Crystal record: Co4Ni2AlIn5 (I4/mmm)

Co4Ni2AlIn5 was derived from Co2NiAl3 (P4/mmm) by replacing 83.3% of the Al by In in an ordered pattern.

Method
We optimised the atoms and lattice with plane-wave r2SCAN, keeping the symmetry. For comparison we relaxed it with the hybrid HISS and PBEsol.

Computing times, on virtual CPUs of a shared AMD EPYC server
Method | k-points | One run
r2SCAN | 7×7×7 | 96 s on 1 CPU
PBEsol | 7×7×7 | 55 s on 1 CPU
r2SCAN (second run) | 7×7×7 | 48 s on 1 CPU
HISS | 7×7×7 | 1.8 min on 12 CPUs
One run is the wall time to compute the 12-atom cell from scratch, at fixed geometry with those k-points, plus any analysis of its bands, orbitals and charges, which differs between methods.

The properties listed below are for a state with no moment on Co or Ni. HISS tends to make a metal's bands too wide and its moments too large, so a GGA is often nearer to measurement. HISS is a doubly range-separated hybrid on PBE, with exact exchange only at middle range. The density of states is a broadened average over interpolated bands, and can be 20% or more from the value at the Fermi level itself.

Structure
The crystal is tetragonal (I4/mmm). Its primitive cell in extended XYZ format, in Å:
12
Lattice="-2.9904 2.9904 0 -2.9904 -2.9904 0 2.9904 0 9.5948" pbc="T T T"
In -1.495 -1.495 4.797
In -1.495 -1.495 1.645
In -1.495 1.495 1.681
In -1.495 -1.495 7.95
In -1.495 1.495 7.914
Al -1.495 1.495 4.797
Co 0 0 3.33
Co -2.99 0 3.33
Co 0 0 6.264
Co -2.99 0 6.264
Ni 0 0 0
Ni -2.99 0 0

Properties
Property | r2SCAN | HISS | PBEsol
Formation energy (eV/atom) | 0.036 | n/a | −0.054
Volume per atom (Å³) | 14.30 | 13.98 | 14.14
Bulk modulus (GPa) | n/a | n/a | 154
Density of states within 0.4 eV of E_F (states/eV per atom) | 0.59 | 0.19 | 0.68
Shear modulus (GPa) | n/a | n/a | 60
Debye temperature from elasticity (K) | n/a | n/a | 349

It has no band gap in r2SCAN, and the states at the Fermi level are mainly Co d. It has none in HISS either. The machine-learned potential PET-OMat-S disagrees on the shear modulus, giving 40 GPa.

Stability
At 0 K, r2SCAN finds no imaginary vibration at the zone centre. In r2SCAN it is unstable against its elements.